Relaxed structures: BiSbSeTe2

Sheets with different numbers of (0001) layers were taken from layered BiSbSeTe2, stacked as in the bulk. Indices refer to the conventional cell of the ordered crystal (R3m). Each sheet stands free in vacuum, and its atoms and in-plane lattice relaxed.

A sheet of BiSbSeTe2 (R3m), 2 layers, relaxed in PBE+D3(BJ) (VASP):
10
Lattice="4.2354 0 0 -2.1177 3.668 0 0 0 30.0673" pbc="T T F"
Te 2.118 1.223 6.436
Sb 0 2.445 8.156
Te 0 0 10.144
Bi 2.118 1.223 12.24
Se 0 2.445 13.78
Te 0 0 16.28
Sb 2.118 1.223 18.01
Te 0 2.445 19.991
Bi 0 0 22.11
Se 2.118 1.223 23.622
